Relaxed structures: Ni3Sn

Films of Ni3Sn with (100) faces were cut to different thicknesses. Each has the bulk's composition, and bare surfaces. Indices refer to the conventional cell of the ordered crystal (Pmmn). On the hexagonal axes of the simpler crystal in which Ni and Sn aren't told apart, (100) is of the type {0001}. The in-plane lattice was held at the bulk's, and all atoms relaxed.

The (100) surface of Ni3Sn (Pmmn), 4.2 Å film, relaxed in PBEsol (VASP):
8
Lattice="5.2616 0 0 0 4.4851 0 0 0 15.1053" pbc="T T F"
Sn 2.631 1.477 6.263
Ni 0 1.447 6.601
Ni 1.246 3.7 6.616
Ni 4.015 3.7 6.616
Ni 1.385 0.785 8.489
Ni 3.877 0.785 8.489
Ni 2.631 3.038 8.505
Sn 0 3.008 8.843

The (100) surface of Ni3Sn (Pmmn), 6.3 Å film, relaxed in PBEsol (VASP):
12
Lattice="5.2616 0 0 0 4.4851 0 0 0 17.2106" pbc="T T F"
Sn 2.631 1.486 6.37
Ni 1.287 3.722 6.544
Ni 3.975 3.722 6.544
Ni 0 1.398 6.575
Ni 1.347 0.752 8.605
Ni 3.914 0.752 8.605
Sn 0 3 8.605
Ni 2.631 3.095 8.605
Ni 0 1.398 10.635
Ni 1.287 3.722 10.666
Ni 3.975 3.722 10.666
Sn 2.631 1.486 10.84

The (100) surface of Ni3Sn (Pmmn), 8.4 Å film, relaxed in PBEsol (VASP):
16
Lattice="5.2616 0 0 0 4.4851 0 0 0 19.3158" pbc="T T F"
Sn 2.631 1.503 6.342
Ni 0 1.447 6.562
Ni 1.272 3.731 6.561
Ni 3.99 3.731 6.561
Ni 1.322 0.765 8.556
Ni 3.94 0.765 8.556
Ni 2.631 3.132 8.599
Sn 0 3.015 8.673
Sn 2.631 1.47 10.643
Ni 0 1.353 10.717
Ni 1.309 3.72 10.76
Ni 3.952 3.72 10.76
Ni 1.359 0.754 12.755
Ni 3.903 0.754 12.755
Ni 2.631 3.038 12.753
Sn 0 2.982 12.974
